Relaxed structures: PbHgSe2

Hydrostatic pressure was applied to PbHgSe2. The atoms and the lattice relaxed at each pressure.

PbHgSe2 (Amm2), unstable to distortion according to a learned potential, relaxed in LDA (SIESTA):
{"group": "Amm2", "cell": {"a": 4.332, "b": 3.885, "c": 11.506}, "sites": [["Hg", "2a", 0, 0, 0.3697], ["Pb", "2b", 0.5, 0, 0.6084], ["Se", "2a", 0, 0, 0.1388], ["Se", "2b", 0.5, 0, 0.8831]]}

PbHgSe2 (Amm2), at 1 GPa, relaxed in r2SCAN+rVV10 (VASP):
{"group": "Amm2", "cell": {"a": 4.331, "b": 4.003, "c": 11.832}, "sites": [["Hg", "2a", 0, 0, 0.3595], ["Pb", "2b", 0.5, 0, 0.6293], ["Se", "2a", 0, 0, 0.1304], ["Se", "2b", 0.5, 0, 0.8809]]}

PbHgSe2 (Amm2), at 1 GPa, relaxed in rev-vdW-DF2 (VASP):
{"group": "Amm2", "cell": {"a": 4.384, "b": 4.004, "c": 11.746}, "sites": [["Hg", "2a", 0, 0, 0.3599], ["Pb", "2b", 0.5, 0, 0.6279], ["Se", "2a", 0, 0, 0.1273], ["Se", "2b", 0.5, 0, 0.8849]]}

PbHgSe2 (Amm2), at 1 GPa, relaxed in LDA (SIESTA):
{"group": "Amm2", "cell": {"a": 4.333, "b": 3.859, "c": 11.399}, "sites": [["Hg", "2a", 0, 0, 0.3705], ["Pb", "2b", 0.5, 0, 0.6093], ["Se", "2a", 0, 0, 0.1373], ["Se", "2b", 0.5, 0, 0.8829]]}

PbHgSe2 (Amm2), at 2 GPa, relaxed in r2SCAN+rVV10 (VASP):
{"group": "Amm2", "cell": {"a": 4.334, "b": 3.964, "c": 11.692}, "sites": [["Hg", "2a", 0, 0, 0.3609], ["Pb", "2b", 0.5, 0, 0.627], ["Se", "2a", 0, 0, 0.1299], ["Se", "2b", 0.5, 0, 0.8822]]}

PbHgSe2 (Amm2), at 2 GPa, relaxed in rev-vdW-DF2 (VASP):
{"group": "Amm2", "cell": {"a": 4.385, "b": 3.965, "c": 11.614}, "sites": [["Hg", "2a", 0, 0, 0.3613], ["Pb", "2b", 0.5, 0, 0.626], ["Se", "2a", 0, 0, 0.1269], ["Se", "2b", 0.5, 0, 0.8859]]}

PbHgSe2 (Amm2), at 2 GPa, relaxed in LDA (SIESTA):
{"group": "Amm2", "cell": {"a": 4.332, "b": 3.836, "c": 11.308}, "sites": [["Hg", "2a", 0, 0, 0.3711], ["Pb", "2b", 0.5, 0, 0.6102], ["Se", "2a", 0, 0, 0.1361], ["Se", "2b", 0.5, 0, 0.8827]]}

PbHgSe2 (Amm2), at 4 GPa, relaxed in r2SCAN+rVV10 (VASP):
{"group": "Amm2", "cell": {"a": 4.331, "b": 3.902, "c": 11.489}, "sites": [["Hg", "2a", 0, 0, 0.3631], ["Pb", "2b", 0.5, 0, 0.6244], ["Se", "2a", 0, 0, 0.1289], ["Se", "2b", 0.5, 0, 0.8836]]}

PbHgSe2 (Amm2), at 4 GPa, relaxed in rev-vdW-DF2 (VASP):
{"group": "Amm2", "cell": {"a": 4.38, "b": 3.9, "c": 11.412}, "sites": [["Hg", "2a", 0, 0, 0.3632], ["Pb", "2b", 0.5, 0, 0.624], ["Se", "2a", 0, 0, 0.1257], ["Se", "2b", 0.5, 0, 0.887]]}

PbHgSe2 (Amm2), at 4 GPa, relaxed in LDA (SIESTA):
{"group": "Amm2", "cell": {"a": 4.323, "b": 3.792, "c": 11.173}, "sites": [["Hg", "2a", 0, 0, 0.3727], ["Pb", "2b", 0.5, 0, 0.6102], ["Se", "2a", 0, 0, 0.1352], ["Se", "2b", 0.5, 0, 0.8819]]}
